Relaxed structures: RuO2

Biaxial strain was applied to RuO2 in the (001) plane. Positive strain is tensile. The atoms and the rest of the lattice relaxed, so that the only stress is the imposed one.

RuO2 (P42/mnm), -2.4% biaxial strain in the (001) plane, relaxed in r2SCAN (VASP):
{"group": "P4_2/mnm", "cell": {"a": 4.375, "c": 3.167}, "sites": [["O", "4f", 0.1922, 0.8078, 0.5], ["Ru", "2a", 0, 0, 0]]}

RuO2 (P42/mnm), -1.2% biaxial strain in the (001) plane, relaxed in r2SCAN (VASP):
{"group": "P4_2/mnm", "cell": {"a": 4.428, "c": 3.14}, "sites": [["O", "4f", 0.1934, 0.8066, 0.5], ["Ru", "2a", 0, 0, 0]]}

RuO2 (P42/mnm), +1.2% biaxial strain in the (001) plane, relaxed in r2SCAN (VASP):
{"group": "P4_2/mnm", "cell": {"a": 4.536, "c": 3.086}, "sites": [["O", "4f", 0.1958, 0.8042, 0.5], ["Ru", "2a", 0, 0, 0]]}

RuO2 (P42/mnm), +2.4% biaxial strain in the (001) plane, relaxed in r2SCAN (VASP):
{"group": "P4_2/mnm", "cell": {"a": 4.59, "c": 3.058}, "sites": [["O", "4f", 0.1969, 0.8031, 0.5], ["Ru", "2a", 0, 0, 0]]}

RuO2 (P42/mnm), +2.4% biaxial strain in the (001) plane, other dimensions held, relaxed in r2SCAN (VASP):
{"group": "P4_2/mnm", "cell": {"a": 4.59, "c": 3.114}, "sites": [["O", "4f", 0.1954, 0.8046, 0.5], ["Ru", "2a", 0, 0, 0]]}
